Relaxed structures: Ga2AlP2Sb

One point defect at a time was put into Ga2AlP2Sb: Sb-on-Al antisite; Sb vacancy; Sb interstitial. The perfect cell has 24 atoms. Its lattice was held, and the atoms relaxed.

A neutral Sb-on-Al antisite in Ga2AlP2Sb (P3m1), 24-atom cell, relaxed in PBEsol (VASP):
{"group": "P3m1", "cell": {"a": 8.02, "c": 9.84}, "sites": [["Al", "3d", 0.3277, 0.1638, 0.6606], ["Ga", "1a", 0, 0, 0.9787], ["Ga", "1c", "2/3", "1/3", 0.3608], ["Ga", "3d", 0.166, 0.3319, 0.351], ["Ga", "3d", 0.5035, 0.007, 0.9794], ["P", "1a", 0, 0, 0.7391], ["P", "1b", "1/3", "2/3", 0.4239], ["P", "3d", 0.3308, 0.1654, 0.4222], ["P", "3d", 0.5197, 0.0393, 0.7425], ["Sb", "1b", "1/3", "2/3", 0.6892], ["Sb", "1c", "2/3", "1/3", 0.0948], ["Sb", "3d", 0.1678, 0.3355, 0.0822]]}

A neutral Sb vacancy in Ga2AlP2Sb (P3m1), 24-atom cell, spin-polarized, relaxed in PBEsol (VASP):
{"group": "P3m1", "cell": {"a": 8.02, "c": 9.84}, "sites": [["Al", "1c", "2/3", "1/3", 0.6809], ["Al", "3d", 0.165, 0.3301, 0.665], ["Ga", "1a", 0, 0, 0.3893], ["Ga", "1b", "1/3", "2/3", 0.9807], ["Ga", "3d", 0.2364, 0.1182, 0.9877], ["Ga", "3d", 0.5049, 0.0098, 0.3419], ["P", "1b", "1/3", "2/3", 0.737], ["P", "1c", "2/3", "1/3", 0.435], ["P", "3d", 0.169, 0.338, 0.4194], ["P", "3d", 0.3276, 0.1638, 0.7445], ["Sb", "3d", 0.5131, 0.0263, 0.072]]}

A neutral Sb interstitial in Ga2AlP2Sb (P3m1), 24-atom cell, relaxed in PBEsol (VASP):
25
Lattice="8.0201 0 0 -4.01 6.9456 0 0 0 9.8396" pbc="T T T"
Sb 0.034 2.248 0.949
Sb -1.182 5.781 1.018
Sb 3.831 3.122 1.165
Sb 3.497 5.95 1.768
Ga 0.001 2.201 3.56
Ga -1.995 5.653 3.621
Ga 4.018 2.222 3.715
Ga 2.071 5.65 3.994
P 1.983 1.044 4.151
P 0.018 4.471 4.304
P 6.045 1.092 4.358
P 4.107 4.454 4.545
Al 1.922 0.942 6.463
Al 5.993 0.999 6.725
Al 0.009 4.428 6.65
Al 4.06 4.411 6.849
P -0.067 6.775 7.044
P 2.013 3.228 7.31
P 4.009 6.753 7.385
P 6.061 3.285 7.476
Ga 3.255 1.241 9.009
Ga 0.927 0.179 9.518
Ga 1.688 3.863 9.575
Sb 1.449 6.495 9.716
Ga -1.946 3.497 9.782
